Relaxed structures: Sn2ZrTiO6

In Sn2ZrTiO6, every Ti atom was replaced by Nb or Hf. Each began in the structure of Sn2ZrTiO6, and the atoms and the lattice relaxed within its symmetry.

Sn2ZrNbO6 (R3m), held on the lattice of Sn2ZrTiO6, relaxed in PBEsol:
{"group": "R3m", "cell": {"a": 5.711, "c": 14.178}, "sites": [["Nb", "3a", 0, 0, 0.5081], ["O", "9b", 0.1728, 0.3456, 0.5763], ["O", "9b", 0.1784, 0.3568, 0.08], ["Sn", "3a", 0, 0, 0.2912], ["Sn", "3a", 0, 0, 0.7901], ["Zr", "3a", 0, 0, 0.0096]]}
